Relaxed structures: Mg3Y3AgZn2

Films of Mg3Y3AgZn2 with (10-10) faces were cut to different thicknesses. Each has the bulk's composition, and bare surfaces. Indices refer to the conventional cell of the ordered crystal (P-62m). The in-plane lattice was held at the bulk's, and all atoms relaxed.

Mg3Y3AgZn2 (P-62m), relaxed in PBEsol (VASP):
{"group": "P-62m", "cell": {"a": 7.475, "c": 4.139}, "sites": [["Ag", "1a", 0, 0, 0], ["Mg", "3g", 0, 0.7519, 0.5], ["Y", "3f", 0, 0.4148, 0], ["Zn", "2d", "1/3", "2/3", 0.5]]}

The (10-10) surface of Mg3Y3AgZn2 (P-62m), 6.5 Å film, relaxed in r2SCAN (VASP):
9
Lattice="7.5404 0 0 0 4.1851 0 0 0 18.3708" pbc="T T F"
Y 5.435 0 6.674
Zn 7.537 2.093 7.161
Mg 2.776 2.093 7.5
Y 0.677 0 9.185
Ag 3.749 0 9.185
Mg 5.55 2.093 9.185
Mg 2.776 2.093 10.871
Zn 7.537 2.093 11.209
Y 5.435 0 11.697

The (10-10) surface of Mg3Y3AgZn2 (P-62m), 6.5 Å film, relaxed in PBEsol (VASP):
9
Lattice="7.4747 0 0 0 4.1391 0 0 0 18.3708" pbc="T T F"
Y 5.401 0 6.687
Zn 7.469 2.07 7.155
Mg 2.749 2.07 7.492
Y 0.645 0 9.185
Ag 3.716 0 9.185
Mg 5.51 2.07 9.185
Mg 2.749 2.07 10.878
Zn 7.469 2.07 11.216
Y 5.401 0 11.684

The (10-10) surface of Mg3Y3AgZn2 (P-62m), 12.9 Å film, relaxed in r2SCAN (VASP):
18
Lattice="7.5404 0 0 0 4.1851 0 0 0 24.8441" pbc="T T F"
Y 5.466 0 6.635
Zn 7.538 2.093 7.169
Mg 2.773 2.093 7.477
Ag 3.768 0 9.116
Y 0.656 0 9.206
Mg 5.599 2.093 9.222
Mg 2.831 2.093 10.762
Zn 7.537 2.093 11.349
Y 5.303 0 11.859
Y 1.533 0 12.986
Zn 3.767 2.093 13.495
Mg 6.601 2.093 14.082
Y 4.426 0 15.638
Mg 1.829 2.093 15.623
Ag 7.538 0 15.729
Mg 6.544 2.093 17.367
Zn 3.767 2.093 17.676
Y 1.696 0 18.21

The (10-10) surface of Mg3Y3AgZn2 (P-62m), 12.9 Å film, relaxed in PBEsol (VASP):
18
Lattice="7.4747 0 0 0 4.1391 0 0 0 24.8441" pbc="T T F"
Y 5.431 0 6.692
Zn 0 2.07 7.206
Mg 2.747 2.07 7.5
Ag 3.734 0 9.145
Y 0.641 0 9.234
Mg 5.558 2.07 9.257
Mg 2.8 2.07 10.784
Zn 7.468 2.07 11.363
Y 5.257 0 11.866
Y 1.52 0 12.978
Zn 3.731 2.07 13.481
Mg 6.537 2.07 14.061
Y 4.378 0 15.61
Mg 1.821 2.07 15.587
Ag 7.471 0 15.699
Mg 6.485 2.07 17.344
Zn 3.738 2.07 17.638
Y 1.693 0 18.152

The (10-10) surface of Mg3Y3AgZn2 (P-62m), 19.4 Å film, relaxed in r2SCAN (VASP):
27
Lattice="7.5404 0 0 0 4.1851 0 0 0 31.3174" pbc="T T F"
Y 5.473 0 6.583
Zn 0.013 2.093 7.096
Mg 2.788 2.093 7.443
Y 0.659 0 9.143
Ag 3.783 0 9.084
Mg 5.611 2.093 9.174
Mg 2.832 2.093 10.732
Zn 0.001 2.093 11.309
Y 5.326 0 11.833
Y 1.533 0 12.952
Zn 3.754 2.093 13.48
Mg 6.593 2.093 14.051
Y 4.399 0 15.659
Ag 7.517 0 15.659
Mg 1.84 2.093 15.659
Mg 6.593 2.093 17.267
Zn 3.754 2.093 17.838
Y 1.533 0 18.365
Y 5.326 0 19.484
Zn 0.001 2.093 20.009
Mg 2.832 2.093 20.585
Mg 5.611 2.093 22.143
Y 0.659 0 22.174
Ag 3.783 0 22.233
Mg 2.788 2.093 23.875
Zn 0.013 2.093 24.222
Y 5.473 0 24.734

The (10-10) surface of Mg3Y3AgZn2 (P-62m), 19.4 Å film, relaxed in PBEsol (VASP):
27
Lattice="7.4747 0 0 0 4.1391 0 0 0 31.3174" pbc="T T F"
Y 5.442 0 6.682
Zn 0.013 2.07 7.185
Mg 2.759 2.07 7.506
Ag 3.749 0 9.145
Y 0.647 0 9.219
Mg 5.57 2.07 9.252
Mg 2.805 2.07 10.792
Zn 7.473 2.07 11.362
Y 5.276 0 11.876
Y 1.521 0 12.984
Zn 3.721 2.07 13.507
Mg 6.527 2.07 14.058
Y 4.356 0 15.659
Ag 7.45 0 15.659
Mg 1.833 2.07 15.659
Mg 6.527 2.07 17.259
Zn 3.721 2.07 17.811
Y 1.521 0 18.334
Y 5.276 0 19.441
Zn 7.473 2.07 19.955
Mg 2.805 2.07 20.526
Y 0.647 0 22.098
Mg 5.57 2.07 22.066
Ag 3.749 0 22.173
Mg 2.759 2.07 23.811
Zn 0.013 2.07 24.133
Y 5.442 0 24.636
